SrAg5Se4 (Immm)

The starting structure is a calculated one from the Alexandria database (agm006024805).

The geometry is from r2SCAN (our DFT code, 500 eV cutoff) under symmetry constraints. Single-point runs followed with the hybrid HSE06 (our DFT code). Values from PBEsol (our DFT code) and the machine-learned potential PET-OMat-S follow a separate relaxation.

Computing times, on virtual CPUs of a shared AMD EPYC server
Method | k-points | One run
r2SCAN (our DFT code) | 7×7×7 | 2 min on 1 CPU
r2SCAN (VASP) | 7×7×7 | not given
PBEsol (our DFT code) | 7×7×7 | 93 s on 1 CPU
r2SCAN-L (VASP) | 7×7×7 | not given
MVS (VASP) | 7×7×7 | not given
HSE06 (our DFT code) | 7×7×7 | 46 s on 16 CPUs
PET-OMat-S | n/a | under 1 s on 1 CPU
One run is the wall time to compute the 10-atom cell from scratch, at fixed geometry with those k-points, plus any analysis of its bands, orbitals and charges, which differs between methods.

HSE06 tends to make a metal's bands too wide and its moments too large, so a GGA is often nearer to measurement. The density of states is a broadened average over interpolated bands, and can be 20% or more from the value at the Fermi level itself.

The crystal is orthorhombic (Immm). Its primitive cell in extended XYZ format, in Å:
10
Lattice="-4.2419 0 0 0 7.8647 0 2.1209 -3.9323 -7.2406" pbc="T T T"
Se -2.121 6.162 0
Se -2.121 1.702 0
Se 0 3.932 -3.158
Se -2.121 0 -4.082
Sr 0 3.932 0
Ag 0 0 0
Ag -2.121 5.618 -2.596
Ag 0 -1.686 -4.644
Ag -2.121 2.246 -2.596
Ag 0 1.686 -4.644

At 0 K, PBEsol finds no imaginary vibration at the zone centre.

Property | r2SCAN | HSE06 | PBEsol | PET-OMat-S
Formation energy (eV/atom) | −0.511 | n/a | −0.393 | −0.429
Volume per atom (Å³) | 24.16 | n/a | 23.03 | 24.70
Bulk modulus (GPa) | n/a | n/a | 61 | 50
Density of states at E_F (states/eV per atom) | 0.46 | 0.39 | 0.44 | n/a
Shear modulus (GPa) | n/a | n/a | 14 | 13
Debye temperature from elasticity (K) | n/a | n/a | 169 | 163
Highest phonon at Γ (cm⁻¹) | n/a | n/a | 174 | 164

It has no band gap in r2SCAN, and the states at the Fermi level are mainly Se p and Ag d. It has none in HSE06 either.